Ba4Zn2Sb3P (Cm)

This crystal was modelled from Ba2ZnAs2 (Ibam) by replacing 25% of the As by P in an ordered pattern, then replacing As by Sb.

The geometry is from HSE06 (our DFT code, 420 eV cutoff) under symmetry constraints. Values from r2SCAN (our DFT code) and the machine-learned potential MACE-MPA-0 follow a separate relaxation.

Computing times, on virtual CPUs of a shared AMD EPYC server
Method | k-points | One run
HSE06 (our DFT code) | 5×5×5 | 60 s on 8 CPUs
r2SCAN (our DFT code) | 5×5×5 | 2.6 min on 1 CPU
PBEsol0 (VASP) | 3×3×3 | not given
MACE-MPA-0 | n/a | under 1 s on 1 CPU
One run is the wall time to compute the 10-atom cell from scratch, at fixed geometry with those k-points, plus any analysis of its bands, orbitals and charges, which differs between methods.

Spin-orbit coupling is left out of the properties listed below, though the crystal holds Sb. The formation energy's elemental references include orthorhombic P.

The crystal is monoclinic (Cm). Its primitive cell in POSCAR format:
Ba4Zn2Sb3P
1.0
-3.6983 7.0297 3.4317
3.6983 -7.0297 3.4317
3.4661 6.9117 -3.4317
Zn P Sb Ba
2 1 3 4
Direct
0.742 0.7422 0.0149
0.2727 0.2729 0.0149
0.6031 0.7022 0.3053
0.3884 0.2886 0.677
0.8908 0.2028 0.0935
0.112 0.8017 0.9136
0.8528 0.7073 0.5602
0.1364 0.3017 0.4381
0.6338 0.1837 0.8175
0.368 0.7969 0.1649

At 0 K, PBEsol in our DFT code finds no imaginary vibration at the zone centre.

Property | HSE06 | r2SCAN | MACE-MPA-0
Band gap (eV) | 0.95 | 0.73 | n/a
Formation energy (eV/atom) | −1.022 | −1.066 | −0.864
Volume per atom (Å³) | 34.27 | 34.34 | 34.50
Bulk modulus (GPa) | n/a | n/a | 35
Harmonic-mean electron mass (m_e) | n/a | 0.653 | n/a
Harmonic-mean hole mass (m_e) | n/a | 0.46 | n/a

In HSE06 the gap is indirect. The hybrid PBEsol0 in the program VASP disagrees on the band gap, giving 1.51 eV. PBEsol in our DFT code disagrees on the band gap, giving 0.38 eV.